Crystal record: Co3PtAl4 (Pmmm)

Co3PtAl4 was modelled from Ru3PtAl4 (Pmmm) by replacing Ru by Co.

The geometry is from r2SCAN (our DFT code, 500 eV cutoff) under symmetry constraints. Values from the hybrid HSE06 (our DFT code), PBEsol (our DFT code) and the machine-learned potential SevenNet-0 follow a separate relaxation.

Computing times, on virtual CPUs of a shared AMD EPYC server
Method | k-points | One run
r2SCAN (our DFT code) | 12×8×4 | 60 s on 1 CPU
r2SCAN (VASP) | 12×8×4 | not given
PBEsol (our DFT code) | 12×8×4 | 38 s on 1 CPU
r2SCAN (our DFT code, second run) | 12×8×4 | 40 s on 1 CPU
r2SCAN-L (VASP) | 12×8×4 | not given
HSE06 (our DFT code) | 10×7×3 | 58 s on 2 CPUs
SevenNet-0 | n/a | under 1 s on 1 CPU
PBEsol+DMFT (w2dynamics) | 12×10×4 | not given
One run is the wall time to compute the 8-atom cell from scratch, at fixed geometry with those k-points, plus any analysis of its bands, orbitals and charges, which differs between methods. DMFT's k-points and times are for primitive cells, which can have fewer atoms, and one run covers its bands and all the iterations of its loop.

The properties listed below are for a state with no moment on Co. HSE06 tends to make a metal's bands too wide and its moments too large, so a GGA is often nearer to measurement. The density of states is a broadened average over interpolated bands, and can be 20% or more from the value at the Fermi level itself. A review of the runs doubts the formation energy, density of states and volume per atom from HSE06 (our DFT code), as a missing or small moment may come from starting with too little spin, or none.

Orthorhombic, Pmmm (No. 47), with a = 3.066 Å, b = 3.983 Å, c = 7.939 Å
Al 1f (1/2, 1/2, 0), 1h (1/2, 1/2, 1/2), 2s (1/2, 0, 0.236)
Co 1a (0, 0, 0), 2r (0, 1/2, 0.248)
Pt 1c (0, 0, 1/2)

Property | r2SCAN | HSE06 | PBEsol | SevenNet-0
Formation energy (eV/atom) | −0.622 | −0.569 | −0.674 | −0.721
Volume per atom (Å³) | 12.12 | 12.00 | 12.09 | 12.42
Bulk modulus (GPa) | n/a | 201 | 195 | 177
Density of states at E_F (states/eV per atom) | 0.41 | 0.24 | 0.42 | n/a
Shear modulus (GPa) | n/a | 127 | 103 | 50
Debye temperature from elasticity (K) | n/a | 564 | 510 | 362
Highest phonon at Γ (cm⁻¹) | n/a | 385 | 382 | 328

It has no band gap in r2SCAN, and the states at the Fermi level are mainly Co d. It has none in HSE06 either. Dynamical mean-field theory (PBEsol+DMFT in w2dynamics; U = 7.3 eV and J = 0.88 eV on Co d) describes the paramagnet at 600 K. Such results depend on U and J. The paramagnet is a Fermi liquid. It has a mass enhancement of 1.5 and no large unscreened d moment.

At 0 K, PBEsol finds no imaginary vibration at the zone centre.